Relaxed structures: TiReS3Se

Hydrostatic pressure was applied to TiReS3Se. The atoms and the lattice relaxed at each pressure.

TiReS3Se (P3m1), at 1.5 GPa, relaxed in PBE+D3(BJ) (GPAW):
{"group": "P3m1", "cell": {"a": 3.272, "c": 11.561}, "sites": [["Re", "1b", "1/3", "2/3", 0.7468], ["S", "1b", "1/3", "2/3", 0.3861], ["S", "1c", "2/3", "1/3", 0.6202], ["S", "1c", "2/3", "1/3", 0.8741], ["Se", "1b", "1/3", "2/3", 0.113], ["Ti", "1c", "2/3", "1/3", 0.2597]]}

TiReS3Se (P3m1), at 3 GPa, relaxed in PBE+D3(BJ) (GPAW):
{"group": "P3m1", "cell": {"a": 3.253, "c": 11.421}, "sites": [["Re", "1b", "1/3", "2/3", 0.7468], ["S", "1b", "1/3", "2/3", 0.3878], ["S", "1c", "2/3", "1/3", 0.618], ["S", "1c", "2/3", "1/3", 0.8764], ["Se", "1b", "1/3", "2/3", 0.1113], ["Ti", "1c", "2/3", "1/3", 0.2597]]}

TiReS3Se (P3m1), at 6 GPa, relaxed in PBE+D3(BJ) (GPAW):
{"group": "P3m1", "cell": {"a": 3.216, "c": 11.224}, "sites": [["Re", "1b", "1/3", "2/3", 0.7468], ["S", "1b", "1/3", "2/3", 0.3904], ["S", "1c", "2/3", "1/3", 0.6145], ["S", "1c", "2/3", "1/3", 0.8802], ["Se", "1b", "1/3", "2/3", 0.1086], ["Ti", "1c", "2/3", "1/3", 0.2595]]}
